Relaxed structures: WB2

In WB2, one B atom in 32 (site 3 of 3) was replaced by C, O or P. All runs used one cell of 48 atoms, in which the atoms and the lattice relaxed.

C substituting for B (site 3 of 3) in WB2 (P63/mmc), 1 in 32, relaxed in r2SCAN (VASP):
{"group": "P-6m2", "cell": {"a": 6.007, "c": 14.027}, "sites": [["B", "1d", "1/3", "2/3", 0.5], ["B", "1e", "2/3", "1/3", 0], ["B", "1f", "2/3", "1/3", 0.5], ["B", "2g", 0, 0, 0.2275], ["B", "2h", "1/3", "2/3", 0.2734], ["B", "3j", 0.1637, 0.3275, 0], ["B", "3j", 0.5002, 0.0004, 0], ["B", "3k", 0.1666, 0.3332, 0.5], ["B", "3k", 0.3333, 0.1667, 0.5], ["B", "6n", 0.3332, 0.1666, 0.2736], ["B", "6n", 0.5002, 0.0003, 0.2273], ["C", "1a", 0, 0, 0], ["W", "2g", 0, 0, 0.3853], ["W", "2h", "1/3", "2/3", 0.1145], ["W", "6n", 0.0004, 0.5002, 0.3851], ["W", "6n", 0.334, 0.167, 0.1162]]}

C substituting for B (site 3 of 3) in WB2 (P63/mmc), 1 in 32, relaxed in PBEsol (VASP):
{"group": "P-6m2", "cell": {"a": 5.988, "c": 13.994}, "sites": [["B", "1d", "1/3", "2/3", 0.5], ["B", "1e", "2/3", "1/3", 0], ["B", "1f", "2/3", "1/3", 0.5], ["B", "2g", 0, 0, 0.2273], ["B", "2h", "1/3", "2/3", 0.2734], ["B", "3j", 0.1637, 0.3274, 0], ["B", "3j", 0.5001, 0.0003, 0], ["B", "3k", 0.1666, 0.3332, 0.5], ["B", "3k", 0.3334, 0.1667, 0.5], ["B", "6n", 0.3333, 0.1666, 0.2736], ["B", "6n", 0.5001, 0.0003, 0.227], ["C", "1a", 0, 0, 0], ["W", "2g", 0, 0, 0.3853], ["W", "2h", "1/3", "2/3", 0.1144], ["W", "6n", 0.0003, 0.5002, 0.3851], ["W", "6n", 0.333, 0.1665, 0.1158]]}

O substituting for B (site 3 of 3) in WB2 (P63/mmc), 1 in 32, relaxed in r2SCAN (VASP):
{"group": "P-6m2", "cell": {"a": 6.026, "c": 14.132}, "sites": [["B", "1d", "1/3", "2/3", 0.5], ["B", "1e", "2/3", "1/3", 0], ["B", "1f", "2/3", "1/3", 0.5], ["B", "2g", 0, 0, 0.2275], ["B", "2h", "1/3", "2/3", 0.276], ["B", "3j", 0.0006, 0.5003, 0], ["B", "3j", 0.1715, 0.3429, 0], ["B", "3k", 0.1666, 0.3331, 0.5], ["B", "3k", 0.3329, 0.1665, 0.5], ["B", "6n", 0.3318, 0.1659, 0.2745], ["B", "6n", 0.5005, 0.001, 0.23], ["O", "1a", 0, 0, 0], ["W", "2g", 0, 0, 0.3867], ["W", "2h", "1/3", "2/3", 0.1169], ["W", "6n", 0.3544, 0.1772, 0.1206], ["W", "6n", 0.5, 0.0001, 0.3867]]}

O substituting for B (site 3 of 3) in WB2 (P63/mmc), 1 in 32, relaxed in PBEsol (VASP):
{"group": "P-6m2", "cell": {"a": 6.004, "c": 14.094}, "sites": [["B", "1d", "1/3", "2/3", 0.5], ["B", "1e", "2/3", "1/3", 0], ["B", "1f", "2/3", "1/3", 0.5], ["B", "2g", 0, 0, 0.2273], ["B", "2h", "1/3", "2/3", 0.2758], ["B", "3j", 0.0002, 0.5001, 0], ["B", "3j", 0.1709, 0.3417, 0], ["B", "3k", 0.1666, 0.3331, 0.5], ["B", "3k", 0.3331, 0.1665, 0.5], ["B", "6n", 0.332, 0.166, 0.2746], ["B", "6n", 0.5004, 0.0008, 0.2296], ["O", "1a", 0, 0, 0], ["W", "2g", 0, 0, 0.3866], ["W", "2h", "1/3", "2/3", 0.1166], ["W", "6n", 0.3521, 0.1761, 0.12], ["W", "6n", 0.5002, 0.0003, 0.3866]]}

P substituting for B (site 3 of 3) in WB2 (P63/mmc), 1 in 32, relaxed in r2SCAN (VASP):
{"group": "P-6m2", "cell": {"a": 6.063, "c": 14.055}, "sites": [["B", "1d", "1/3", "2/3", 0.5], ["B", "1e", "2/3", "1/3", 0], ["B", "1f", "2/3", "1/3", 0.5], ["B", "2g", 0, 0, 0.2292], ["B", "2h", "1/3", "2/3", 0.275], ["B", "3j", 0.1775, 0.3549, 0], ["B", "3j", 0.5009, 0.0018, 0], ["B", "3k", 0.1667, 0.3333, 0.5], ["B", "3k", 0.3331, 0.1665, 0.5], ["B", "6n", 0.0004, 0.5002, 0.2293], ["B", "6n", 0.3325, 0.1662, 0.2751], ["P", "1a", 0, 0, 0], ["W", "2g", 0, 0, 0.3859], ["W", "2h", "1/3", "2/3", 0.1174], ["W", "6n", 0.3432, 0.1716, 0.1177], ["W", "6n", 0.5008, 0.0016, 0.3864]]}

P substituting for B (site 3 of 3) in WB2 (P63/mmc), 1 in 32, relaxed in PBEsol (VASP):
{"group": "P-6m2", "cell": {"a": 6.043, "c": 14.034}, "sites": [["B", "1d", "1/3", "2/3", 0.5], ["B", "1e", "2/3", "1/3", 0], ["B", "1f", "2/3", "1/3", 0.5], ["B", "2g", 0, 0, 0.229], ["B", "2h", "1/3", "2/3", 0.2752], ["B", "3j", 0.1778, 0.3555, 0], ["B", "3j", 0.5011, 0.0022, 0], ["B", "3k", 0.1666, 0.3333, 0.5], ["B", "3k", 0.3331, 0.1666, 0.5], ["B", "6n", 0.0003, 0.5002, 0.2292], ["B", "6n", 0.3325, 0.1662, 0.2752], ["P", "1a", 0, 0, 0], ["W", "2g", 0, 0, 0.386], ["W", "2h", "1/3", "2/3", 0.1174], ["W", "6n", 0.3432, 0.1716, 0.1178], ["W", "6n", 0.5007, 0.0014, 0.3865]]}
